Relaxed structures: InGa2N3

In InGa2N3, every Ga atom was replaced by Al or Sc. Each began in the structure of InGa2N3, and the atoms and the lattice relaxed within its symmetry.

InSc2N3 (Cmcm), relaxed in PBEsol (VASP):
{"group": "Cmcm", "cell": {"a": 11.205, "b": 6.451, "c": 4.536}, "sites": [["In", "4c", 0, 0.3271, 0.25], ["N", "4c", 0, 0.3308, 0.75], ["N", "8g", 0.1725, 0.1594, 0.25], ["Sc", "8g", 0.1669, 0.1687, 0.75]]}

InSc2N3 (Cmc21), held on the lattice of InGa2N3, relaxed in PBEsol (VASP):
{"group": "Cmc2_1", "cell": {"a": 9.905, "b": 5.713, "c": 5.335}, "sites": [["In", "4a", 0, 0.3229, 0.4948], ["N", "4a", 0, 0.333, 0.8832], ["N", "8b", 0.1711, 0.1577, 0.3654], ["Sc", "8b", 0.1677, 0.1701, 0.9896]]}
